Relaxed structures: InAl2P2Sb

Biaxial strain was applied to InAl2P2Sb in the (0001) plane. Positive strain is tensile. Indices refer to the conventional cell of the ordered crystal (P3m1). The atoms and the rest of the lattice relaxed, so that the only stress is the imposed one.

InAl2P2Sb (P3m1), relaxed in vdW-DF2 (VASP):
{"group": "P3m1", "cell": {"a": 4.204, "c": 10.566}, "sites": [["Al", "1b", "1/3", "2/3", 0.9915], ["Al", "1c", "2/3", "1/3", 0.6947], ["In", "1a", 0, 0, 0.3074], ["P", "1a", 0, 0, 0.058], ["P", "1b", "1/3", "2/3", 0.7622], ["Sb", "1c", "2/3", "1/3", 0.4362]]}

InAl2P2Sb (P3m1), +1.2% biaxial strain in the (0001) plane, relaxed in r2SCAN (our DFT code):
{"group": "P3m1", "cell": {"a": 4.147, "c": 10.182}, "sites": [["Al", "1b", "1/3", "2/3", 0.9937], ["Al", "1c", "2/3", "1/3", 0.6932], ["In", "1a", 0, 0, 0.3099], ["P", "1a", 0, 0, 0.0596], ["P", "1b", "1/3", "2/3", 0.76], ["Sb", "1c", "2/3", "1/3", 0.4336]]}

InAl2P2Sb (P3m1), +1.2% biaxial strain in the (0001) plane, relaxed in PBEsol (our DFT code):
{"group": "P3m1", "cell": {"a": 4.121, "c": 10.153}, "sites": [["Al", "1b", "1/3", "2/3", 0.9939], ["Al", "1c", "2/3", "1/3", 0.6949], ["In", "1a", 0, 0, 0.3082], ["P", "1a", 0, 0, 0.0588], ["P", "1b", "1/3", "2/3", 0.7598], ["Sb", "1c", "2/3", "1/3", 0.4344]]}

InAl2P2Sb (P3m1), +1.2% biaxial strain in the (0001) plane, relaxed in vdW-DF2 (VASP):
{"group": "P3m1", "cell": {"a": 4.254, "c": 10.505}, "sites": [["Al", "1b", "1/3", "2/3", 0.992], ["Al", "1c", "2/3", "1/3", 0.6948], ["In", "1a", 0, 0, 0.3088], ["P", "1a", 0, 0, 0.0578], ["P", "1b", "1/3", "2/3", 0.7616], ["Sb", "1c", "2/3", "1/3", 0.4349]]}

InAl2P2Sb (P3m1), +2.4% biaxial strain in the (0001) plane, relaxed in r2SCAN (our DFT code):
{"group": "P3m1", "cell": {"a": 4.197, "c": 10.124}, "sites": [["Al", "1b", "1/3", "2/3", 0.9943], ["Al", "1c", "2/3", "1/3", 0.6936], ["In", "1a", 0, 0, 0.3113], ["P", "1a", 0, 0, 0.0592], ["P", "1b", "1/3", "2/3", 0.7594], ["Sb", "1c", "2/3", "1/3", 0.4323]]}

InAl2P2Sb (P3m1), +2.4% biaxial strain in the (0001) plane, relaxed in PBEsol (our DFT code):
{"group": "P3m1", "cell": {"a": 4.17, "c": 10.088}, "sites": [["Al", "1b", "1/3", "2/3", 0.9946], ["Al", "1c", "2/3", "1/3", 0.6949], ["In", "1a", 0, 0, 0.31], ["P", "1a", 0, 0, 0.0585], ["P", "1b", "1/3", "2/3", 0.7591], ["Sb", "1c", "2/3", "1/3", 0.4329]]}

InAl2P2Sb (P3m1), +2.4% biaxial strain in the (0001) plane, relaxed in vdW-DF2 (VASP):
{"group": "P3m1", "cell": {"a": 4.305, "c": 10.451}, "sites": [["Al", "1b", "1/3", "2/3", 0.9925], ["Al", "1c", "2/3", "1/3", 0.6949], ["In", "1a", 0, 0, 0.31], ["P", "1a", 0, 0, 0.0577], ["P", "1b", "1/3", "2/3", 0.7612], ["Sb", "1c", "2/3", "1/3", 0.4337]]}

InAl2P2Sb (P3m1), +3.6% biaxial strain in the (0001) plane, relaxed in r2SCAN (our DFT code):
{"group": "P3m1", "cell": {"a": 4.246, "c": 10.067}, "sites": [["Al", "1b", "1/3", "2/3", 0.9948], ["Al", "1c", "2/3", "1/3", 0.6939], ["In", "1a", 0, 0, 0.3126], ["P", "1a", 0, 0, 0.0588], ["P", "1b", "1/3", "2/3", 0.7588], ["Sb", "1c", "2/3", "1/3", 0.4311]]}

InAl2P2Sb (P3m1), +3.6% biaxial strain in the (0001) plane, relaxed in PBEsol (our DFT code):
{"group": "P3m1", "cell": {"a": 4.218, "c": 10.026}, "sites": [["Al", "1b", "1/3", "2/3", 0.9953], ["Al", "1c", "2/3", "1/3", 0.6952], ["In", "1a", 0, 0, 0.3116], ["P", "1a", 0, 0, 0.0581], ["P", "1b", "1/3", "2/3", 0.7584], ["Sb", "1c", "2/3", "1/3", 0.4315]]}

InAl2P2Sb (P3m1), +3.6% biaxial strain in the (0001) plane, relaxed in LDA (VASP):
{"group": "P3m1", "cell": {"a": 4.195, "c": 9.961}, "sites": [["Al", "1b", "1/3", "2/3", 0.9957], ["Al", "1c", "2/3", "1/3", 0.6951], ["In", "1a", 0, 0, 0.3117], ["P", "1a", 0, 0, 0.0584], ["P", "1b", "1/3", "2/3", 0.7584], ["Sb", "1c", "2/3", "1/3", 0.4308]]}

InAl2P2Sb (P3m1), +3.6% biaxial strain in the (0001) plane, relaxed in vdW-DF2 (VASP):
{"group": "P3m1", "cell": {"a": 4.355, "c": 10.4}, "sites": [["Al", "1b", "1/3", "2/3", 0.9929], ["Al", "1c", "2/3", "1/3", 0.695], ["In", "1a", 0, 0, 0.3113], ["P", "1a", 0, 0, 0.0576], ["P", "1b", "1/3", "2/3", 0.7607], ["Sb", "1c", "2/3", "1/3", 0.4325]]}

InAl2P2Sb (P3m1), +3.6% biaxial strain in the (0001) plane, other dimensions held, relaxed in r2SCAN (our DFT code):
{"group": "P3m1", "cell": {"a": 4.246, "c": 10.242}, "sites": [["Al", "1b", "1/3", "2/3", 0.9939], ["Al", "1c", "2/3", "1/3", 0.6928], ["In", "1a", 0, 0, 0.312], ["P", "1a", 0, 0, 0.0601], ["P", "1b", "1/3", "2/3", 0.7598], ["Sb", "1c", "2/3", "1/3", 0.4314]]}

InAl2P2Sb (P3m1), +3.6% biaxial strain in the (0001) plane, other dimensions held, relaxed in PBEsol (our DFT code):
{"group": "P3m1", "cell": {"a": 4.218, "c": 10.225}, "sites": [["Al", "1b", "1/3", "2/3", 0.9942], ["Al", "1c", "2/3", "1/3", 0.6936], ["In", "1a", 0, 0, 0.3109], ["P", "1a", 0, 0, 0.0598], ["P", "1b", "1/3", "2/3", 0.7597], ["Sb", "1c", "2/3", "1/3", 0.4319]]}

InAl2P2Sb (P3m1), +3.6% biaxial strain in the (0001) plane, other dimensions held, relaxed in vdW-DF2 (VASP):
{"group": "P3m1", "cell": {"a": 4.355, "c": 10.566}, "sites": [["Al", "1b", "1/3", "2/3", 0.9921], ["Al", "1c", "2/3", "1/3", 0.6946], ["In", "1a", 0, 0, 0.3106], ["P", "1a", 0, 0, 0.0583], ["P", "1b", "1/3", "2/3", 0.7616], ["Sb", "1c", "2/3", "1/3", 0.433]]}
